Relaxed structures: InVC2

One point defect at a time was put into InVC2: V vacancy; In vacancy; F interstitial. The perfect cell has 28 atoms. Its lattice was held, and the atoms relaxed.

A neutral V vacancy in InVC2 (R3m), 28-atom cell, relaxed in PBEsol (GPAW):
{"group": "R3", "cell": {"a": 9.008, "c": 16.301}, "sites": [["C", "3a", 0, 0, 0.1468], ["C", "3a", 0, 0, 0.4896], ["C", "9b", 0.0501, 0.2435, 0.3463], ["C", "9b", 0.0535, 0.47, 0.4849], ["C", "9b", 0.1457, 0.7164, 0.6786], ["C", "9b", 0.1855, 0.147, 0.4933], ["In", "3a", 0, 0, 0.2885], ["In", "9b", 0.0515, 0.2387, 0.9525], ["In", "9b", 0.1655, 0.7052, 0.3108], ["V", "9b", 0.0522, 0.2636, 0.457], ["V", "9b", 0.1281, 0.689, 0.7897]]}

A neutral In vacancy in InVC2 (R3m), 28-atom cell, spin-polarized, relaxed in PBEsol (GPAW):
{"group": "R3", "cell": {"a": 9.008, "c": 16.301}, "sites": [["C", "3a", 0, 0, 0.3876], ["C", "3a", 0, 0, 0.8452], ["C", "9b", 0.0419, 0.2353, 0.5267], ["C", "9b", 0.0442, 0.2272, 0.0584], ["C", "9b", 0.1405, 0.716, 0.8625], ["C", "9b", 0.1483, 0.722, 0.3901], ["In", "9b", 0.0585, 0.248, 0.6662], ["In", "9b", 0.1416, 0.7215, 0.0008], ["V", "3a", 0, 0, 0.4991], ["V", "9b", 0.048, 0.233, 0.1676], ["V", "9b", 0.144, 0.7182, 0.5005]]}

A neutral F interstitial in InVC2 (R3m), 28-atom cell, relaxed in PBEsol (GPAW):
{"group": "R3", "cell": {"a": 9.008, "c": 16.301}, "sites": [["C", "3a", 0, 0, 0.4353], ["C", "3a", 0, 0, 0.9602], ["C", "9b", 0.0335, 0.2309, 0.1004], ["C", "9b", 0.0439, 0.234, 0.6317], ["C", "9b", 0.1188, 0.7246, 0.4329], ["C", "9b", 0.1446, 0.7145, 0.9603], ["F", "3a", 0, 0, 0.787], ["In", "3a", 0, 0, 0.5712], ["In", "9b", 0.0481, 0.2389, 0.2383], ["In", "9b", 0.1404, 0.7179, 0.5737], ["V", "3a", 0, 0, 0.0714], ["V", "9b", 0.0489, 0.2341, 0.742], ["V", "9b", 0.1593, 0.7308, 0.0712]]}
